Relaxed structures: MnRu4Pb3

Biaxial strain was applied to MnRu4Pb3 in the (001) plane. Positive strain is tensile. The atoms and the rest of the lattice relaxed, so that the only stress is the imposed one.

MnRu4Pb3 (I4/mmm), spin-polarized, relaxed in r2SCAN:
{"group": "I4/mmm", "cell": {"a": 4.587, "c": 12.897}, "sites": [["Mn", "2a", 0, 0, 0], ["Pb", "2b", 0, 0, 0.5], ["Pb", "4e", 0, 0, 0.2434], ["Ru", "8g", 0, 0.5, 0.1225]]}

MnRu4Pb3 (I4/mmm), -0.8% biaxial strain in the (001) plane, spin-polarized, relaxed in r2SCAN:
{"group": "I4/mmm", "cell": {"a": 4.551, "c": 12.993}, "sites": [["Mn", "2a", 0, 0, 0], ["Pb", "2b", 0, 0, 0.5], ["Pb", "4e", 0, 0, 0.2439], ["Ru", "8g", 0, 0.5, 0.1223]]}

MnRu4Pb3 (I4/mmm), -0.8% biaxial strain in the (001) plane, spin-polarized, relaxed in PBEsol:
{"group": "I4/mmm", "cell": {"a": 4.514, "c": 12.906}, "sites": [["Mn", "2a", 0, 0, 0], ["Pb", "2b", 0, 0, 0.5], ["Pb", "4e", 0, 0, 0.2443], ["Ru", "8g", 0, 0.5, 0.1196]]}

MnRu4Pb3 (I4/mmm), +0.8% biaxial strain in the (001) plane, spin-polarized, relaxed in r2SCAN:
{"group": "I4/mmm", "cell": {"a": 4.624, "c": 12.809}, "sites": [["Mn", "2a", 0, 0, 0], ["Pb", "2b", 0, 0, 0.5], ["Pb", "4e", 0, 0, 0.243], ["Ru", "8g", 0, 0.5, 0.1226]]}

MnRu4Pb3 (I4/mmm), +0.8% biaxial strain in the (001) plane, spin-polarized, relaxed in PBEsol:
{"group": "I4/mmm", "cell": {"a": 4.587, "c": 12.699}, "sites": [["Mn", "2a", 0, 0, 0], ["Pb", "2b", 0, 0, 0.5], ["Pb", "4e", 0, 0, 0.2432], ["Ru", "8g", 0, 0.5, 0.1197]]}

MnRu4Pb3 (I4/mmm), +1.6% biaxial strain in the (001) plane, spin-polarized, relaxed in r2SCAN:
{"group": "I4/mmm", "cell": {"a": 4.661, "c": 12.729}, "sites": [["Mn", "2a", 0, 0, 0], ["Pb", "2b", 0, 0, 0.5], ["Pb", "4e", 0, 0, 0.2426], ["Ru", "8g", 0, 0.5, 0.1227]]}

MnRu4Pb3 (I4/mmm), +1.6% biaxial strain in the (001) plane, spin-polarized, relaxed in PBEsol:
{"group": "I4/mmm", "cell": {"a": 4.624, "c": 12.608}, "sites": [["Mn", "2a", 0, 0, 0], ["Pb", "2b", 0, 0, 0.5], ["Pb", "4e", 0, 0, 0.2427], ["Ru", "8g", 0, 0.5, 0.1198]]}

MnRu4Pb3 (I4/mmm), +1.6% biaxial strain in the (001) plane, other dimensions held, spin-polarized, relaxed in r2SCAN:
{"group": "I4/mmm", "cell": {"a": 4.661, "c": 12.897}, "sites": [["Mn", "2a", 0, 0, 0], ["Pb", "2b", 0, 0, 0.5], ["Pb", "4e", 0, 0, 0.2427], ["Ru", "8g", 0, 0.5, 0.1227]]}

MnRu4Pb3 (I4/mmm), +1.6% biaxial strain in the (001) plane, other dimensions held, spin-polarized, relaxed in PBEsol:
{"group": "I4/mmm", "cell": {"a": 4.624, "c": 12.798}, "sites": [["Mn", "2a", 0, 0, 0], ["Pb", "2b", 0, 0, 0.5], ["Pb", "4e", 0, 0, 0.243], ["Ru", "8g", 0, 0.5, 0.1195]]}
